ScZr4Cd (Cmmm)

ScZr4Cd was derived from ScZr4In (Cmmm) by replacing In by Cd.

Method
The DFT code relaxed the cell in PBEsol, with the DFT code's soft PAW datasets, plane waves to 420 eV, Gaussian smearing of 0.1 eV. A copy was also relaxed with the hybrid HSE06, the machine-learned potential PET-MAD-S 1.6 and r2SCAN.

Computing times, on virtual CPUs of a shared Intel Xeon server
Method | k-points | One run
PBEsol | 9×9×9 | 2.3 min on 1 CPU
r2SCAN | 9×9×9 | 3 min on 1 CPU
HSEsol | 7×7×7 | 2.4 min on 6 CPUs
HSE06 | 7×7×7 | 2.1 min on 6 CPUs
PET-MAD-S 1.6 | n/a | under 1 s on 1 CPU
One run is the wall time to compute the 6-atom cell from scratch, at fixed geometry with those k-points, plus any analysis of its bands, orbitals and charges, which differs between methods.

HSE06 tends to make a metal's bands too wide and its moments too large, so a GGA is often nearer to measurement. The density of states is a broadened average over interpolated bands, and can be 20% or more from the value at the Fermi level itself. A review of the runs doubts the density of states from PBEsol, as the average over energy may be far from the value at the Fermi level itself, and can even change the other way.

Structure
{"space_group": "Cmmm (No. 65)", "abc_angstrom": [4.362, 14.161, 4.233], "angles": [90, 90, 90], "sites": [["Sc", "2a", 0, 0, 0], ["Zr", "4i", 0, 0.3342, 0], ["Zr", "4j", 0, 0.1718, 0.5], ["Cd", "2c", 0, 0.5, 0.5]]}

Properties
Property | Method and value
Formation energy (eV/atom) | PBEsol gives −0.070, HSE06 gives −0.050, PET-MAD-S 1.6 gives −0.063, r2SCAN gives −0.060
Volume per atom (Å³) | PBEsol gives 21.79, HSE06 gives 23.23, PET-MAD-S 1.6 gives 22.83, r2SCAN gives 22.93
Bulk modulus (GPa) | PBEsol gives 85, PET-MAD-S 1.6 gives 72, r2SCAN gives 78
Density of states at E_F (states/eV per atom) | PBEsol gives 1.24, HSE06 gives 0.55, r2SCAN gives 1.00
Shear modulus (GPa) | PBEsol gives 22, PET-MAD-S 1.6 gives 29, r2SCAN gives 31
Debye temperature from elasticity (K) | PBEsol gives 218, PET-MAD-S 1.6 gives 250, r2SCAN gives 259
Highest phonon at Γ (cm⁻¹) | PBEsol gives 197, HSE06 gives 212, PET-MAD-S 1.6 gives 191, r2SCAN gives 195

It has no band gap in PBEsol, and the states at the Fermi level are mainly Zr d and Sc d. It has none in HSEsol or HSE06 either.

Stability
At 0 K, PBEsol finds no imaginary vibration at the zone centre.